Relaxed structures: Ti4CrGe3

Films of Ti4CrGe3 with (101) faces were cut to different thicknesses. Each has the bulk's composition, and bare surfaces. Indices refer to the conventional cell of the ordered crystal (I4/mcm). The in-plane lattice was held at the bulk's, and all atoms relaxed.

Ti4CrGe3 (I4/mcm), relaxed in r2SCAN:
{"group": "I4/mcm", "cell": {"a": 9.851, "c": 4.951}, "sites": [["Cr", "4b", 0, 0.5, 0.25], ["Ge", "4a", 0, 0, 0.25], ["Ge", "8h", 0.1558, 0.3442, 0.5], ["Ti", "16k", 0.0802, 0.223, 0]]}

The (101) surface of Ti4CrGe3 (I4/mcm), 4.4 Å film, relaxed in PBEsol:
16
Lattice="7.3443 0 0 -0.8202 7.2983 0 0 0 16.6846" pbc="T T F"
Ti 5.432 5.045 6.785
Ge 2.071 2.748 6.927
Ge 0.445 6.074 7.042
Ti -0.114 1.219 7.141
Ge 4.898 0.04 7.278
Cr 4.572 2.602 7.539
Ti 2.891 5.067 7.701
Ti 2.545 0.61 8.331
Ti -0.085 3.755 8.354
Ti 6.094 6.597 8.984
Cr 5.233 1.763 9.145
Ge 4.907 4.326 9.407
Ti 2.575 3.147 9.543
Ge 1.195 5.59 9.643
Ge 0.389 1.618 9.757
Ti 3.552 6.619 9.9

The (101) surface of Ti4CrGe3 (I4/mcm), 4.4 Å film, relaxed in r2SCAN:
16
Lattice="7.3926 -0.0017 0 -0.8272 7.3461 0 0 0 16.6846" pbc="T T F"
Ti 5.432 5.155 6.738
Ge 0.34 6.214 6.815
Ti -0.114 1.198 7.046
Ge 2.112 2.688 7.015
Ge 4.141 7.325 7.384
Cr 4.668 2.599 7.536
Ti 2.695 5.123 7.58
Ti -0.045 3.886 8.293
Ti 2.521 0.508 8.392
Cr 5.2 1.793 9.149
Ti 6.346 6.616 9.105
Ge 4.9 4.413 9.3
Ti 2.589 3.196 9.639
Ge 0.364 1.705 9.67
Ge 1.308 5.526 9.87
Ti 3.609 6.583 9.946

The (101) surface of Ti4CrGe3 (I4/mcm), 6.6 Å film, spin-polarized, relaxed in PBEsol (doubtful):
24
Lattice="7.3443 0 0 -0.8202 7.2983 0 0 0 18.8786" pbc="T T F"
Ti 5.4 5.218 6.704
Ge 2.083 2.631 7.006
Ge 0.435 6.202 6.958
Ti -0.121 1.123 7.153
Cr 4.538 2.64 7.409
Ti 2.817 5.06 7.487
Ge 4.926 0.046 7.638
Ti -0.097 3.754 7.999
Ti 2.589 0.575 8.559
Ge 4.926 4.302 9.16
Ti 6.24 6.57 9.198
Cr 5.326 1.832 9.439
Ge 1.229 5.464 9.439
Ge 0.482 1.71 9.719
Ti 2.588 3.269 9.681
Ti 3.563 6.269 10.319
Ti -0.322 3.955 10.88
Ge 3.596 1.234 11.24
Ti 0.65 6.997 11.391
Cr 6.217 1.139 11.469
Ti 4.411 3.638 11.726
Ge 2.051 4.758 11.921
Ge 5.663 5.997 11.872
Ti 1.339 2.283 12.174

The (101) surface of Ti4CrGe3 (I4/mcm), 6.6 Å film, spin-polarized, relaxed in r2SCAN (doubtful):
24
Lattice="7.3926 -0.0017 0 -0.8272 7.3461 0 0 0 18.8786" pbc="T T F"
Ti 5.446 5.408 6.629
Ge 2.033 2.669 6.917
Cr 4.565 2.732 7.006
Ge 0.462 6.235 6.956
Ti -0.12 1.112 7.186
Ti 2.803 5.096 7.421
Ge 4.907 0.084 7.564
Ti -0.096 3.762 7.952
Ti 2.568 0.619 8.539
Ge 4.935 4.286 9.048
Ti 6.228 6.598 9.223
Cr 5.319 1.796 9.439
Ge 1.237 5.5 9.439
Ti 2.597 3.237 9.656
Ge 0.445 1.693 9.83
Ti 3.629 6.277 10.34
Ti -0.342 3.982 10.927
Ge 3.664 1.195 11.314
Ti 0.66 7.012 11.458
Ti 4.42 3.66 11.692
Cr 6.333 1.15 11.872
Ge 2.053 4.812 11.923
Ge 5.727 5.973 11.961
Ti 1.502 2.327 12.25

The (101) surface of Ti4CrGe3 (I4/mcm), 8.8 Å film, relaxed in PBEsol:
32
Lattice="7.3443 0 0 -0.8202 7.2983 0 0 0 21.0725" pbc="T T F"
Ti 5.345 5.135 6.745
Ge 0.352 6.155 6.942
Ge 2.037 2.59 6.972
Ti 7.169 1.109 7.194
Ti 2.761 5.013 7.449
Cr 4.466 2.563 7.506
Ge 4.884 0.007 7.557
Ti -0.137 3.697 8.06
Ti 2.523 0.549 8.495
Ge 4.915 4.261 9.194
Ti 6.21 6.554 9.248
Cr 5.273 1.813 9.312
Ge 1.193 5.45 9.402
Ti 2.573 3.18 9.614
Ge 0.411 1.665 9.856
Ti 3.573 6.296 10.121
Ti -0.292 3.902 10.952
Ge 3.69 1.234 11.216
Ti 0.708 7.017 11.458
Ge 2.088 4.748 11.67
Cr 6.172 1.086 11.761
Ti 4.415 3.644 11.825
Ge 5.709 5.937 11.879
Ti 1.578 2.351 12.578
Ti 3.417 6.5 13.013
Ge 6.561 2.892 13.516
Cr 6.979 0.336 13.566
Ti 0.52 5.185 13.624
Ti 4.276 1.791 13.879
Ge 2.064 0.309 14.1
Ge 2.929 4.042 14.131
Ti 5.28 5.063 14.327

The (101) surface of Ti4CrGe3 (I4/mcm), 8.8 Å film, relaxed in r2SCAN:
32
Lattice="7.3926 -0.0017 0 -0.8272 7.3461 0 0 0 21.0725" pbc="T T F"
Ti 5.375 5.171 6.692
Ge 0.329 6.196 6.913
Ge 2.053 2.622 6.952
Ti 7.21 1.115 7.153
Ti 2.731 5.068 7.403
Cr 4.514 2.576 7.463
Ge 4.095 7.34 7.538
Ti -0.143 3.716 8.047
Ti 2.537 0.553 8.461
Ge 4.933 4.289 9.161
Cr 5.299 1.833 9.285
Ti 6.25 6.584 9.252
Ge 1.202 5.486 9.401
Ti 2.587 3.193 9.604
Ge 0.401 1.671 9.851
Ti 3.597 6.333 10.121
Ti -0.297 3.931 10.952
Ge 3.726 1.246 11.222
Ti 0.713 7.071 11.469
Ge 2.098 4.777 11.672
Cr 6.22 1.083 11.787
Ti 4.443 3.678 11.821
Ge 5.76 5.973 11.911
Ti 1.59 2.364 12.612
Ti 3.443 6.547 13.026
Ge 6.597 2.921 13.535
Cr 7.006 0.339 13.61
Ti 0.569 5.195 13.669
Ti 4.31 1.801 13.92
Ge 2.074 0.296 14.121
Ge 2.971 4.067 14.159
Ti 5.318 5.091 14.38

The (101) surface of Ti4CrGe3 (I4/mcm), 11.0 Å film, spin-polarized, relaxed in PBEsol (doubtful):
40
Lattice="7.3443 0 0 -0.8202 7.2983 0 0 0 23.2665" pbc="T T F"
Ti 5.378 5.204 6.735
Ge 0.402 6.192 6.936
Ge 2.072 2.618 6.954
Ti 7.215 1.121 7.205
Cr 4.51 2.614 7.431
Ti 2.807 5.037 7.439
Ge 4.914 0.046 7.594
Ti -0.093 3.726 8.029
Ti 2.552 0.584 8.511
Ge 4.946 4.264 9.162
Ti 6.238 6.568 9.262
Cr 5.322 1.812 9.381
Ge 1.228 5.489 9.38
Ti 2.591 3.207 9.614
Ge 0.446 1.682 9.852
Ti 3.636 6.304 10.165
Ti -0.29 3.963 10.9
Ge 3.7 1.232 11.224
Ti 0.704 7.004 11.477
Cr 6.146 1.098 11.633
Ge 2.089 4.776 11.633
Ti 4.459 3.648 11.789
Ge 5.732 5.98 12.042
Ti 1.548 2.32 12.366
Ti 3.435 6.483 13.102
Ge 6.543 2.797 13.415
Ti 0.474 5.099 13.653
Cr 6.948 0.359 13.886
Ge 2.895 4 13.887
Ti 4.227 1.8 14.005
Ge 2.082 0.259 14.104
Ti 5.216 4.768 14.755
Ti 1.29 2.49 15.238
Ge 4.417 7.055 15.672
Ti 2.269 5.518 15.828
Cr -0.329 6.94 15.836
Ti 6.049 2.163 16.062
Ge 3.685 3.257 16.331
Ge -0.053 4.517 16.312
Ti 2.968 0.793 16.531
